Tetragonal Mg4As2O from first principles

This crystal was modelled from Ca4Bi2O (I4mm) by replacing Ca by Mg, then replacing Bi by As.

Structure relaxed by HSE06 in our DFT code. Relaxed separately: r2SCAN (our DFT code), the machine-learned potential MACE-MPA-0 and MS-PBEl (VASP).

Computing times, on virtual CPUs of a shared AMD EPYC server
Method | k-points | One run
HSE06 (our DFT code) | 6×6×6 | 80 s on 2 CPUs
r2SCAN (our DFT code) | 6×6×6 | 30 s on 1 CPU
MS-PBEl (VASP) | 6×6×6 | not given
TPSS (VASP) | 6×6×6 | not given
r2SCANh (our DFT code) | 4×4×4 | 75 s on 1 CPU
MACE-MPA-0 | n/a | under 1 s on 1 CPU
One run is the wall time to compute the 7-atom cell from scratch, at fixed geometry with those k-points, plus any analysis of its bands, orbitals and charges, which differs between methods. Semilocal runs correct the energies, forces and stresses of r2SCANh (our DFT code) for a coarse k-mesh, and a single run's time leaves them out.

MS-PBEl is a meta-GGA “made simple”, meant for molecules on metals. MS-PBEl typically makes a semiconductor's gap 0.7 eV too narrow.

The crystal is tetragonal (I4/mmm). Its primitive cell in extended XYZ format, in Å:
7
Lattice="0 -4.0918 0 -4.0918 0 0 2.0459 -2.0459 -6.8801" pbc="T T T"
O -2.046 -2.046 -4.688
Mg 0 -4.092 -0.117
Mg -2.046 -2.046 -2.38
Mg -2.046 -4.092 -4.688
Mg 0 -2.046 -4.688
As 0 -4.092 -6.615
As 0 -4.092 -2.761

Property | HSE06 | r2SCAN | MACE-MPA-0 | MS-PBEl
Band gap (eV) | 1.79 | 1.67 | n/a | 1.41
Formation energy (eV/atom) | −1.262 | −1.330 | −1.178 | −1.177
Volume per atom (Å³) | 16.46 | 16.45 | 16.74 | 16.82
Bulk modulus (GPa) | n/a | n/a | 80 | n/a
Harmonic-mean electron mass (m_e) | n/a | 0.294 | n/a | 0.283
Shear modulus (GPa) | n/a | n/a | 43 | n/a
Debye temperature from elasticity (K) | n/a | n/a | 439 | n/a
Highest TO phonon at Γ (cm⁻¹) | 510 | 517 | 436 | n/a

In HSE06 the gap is indirect. r2SCAN+D4 in our DFT code has no result, as its dispersion term jumps near this geometry.

At 0 K, HSE06 finds no imaginary vibration at the zone centre.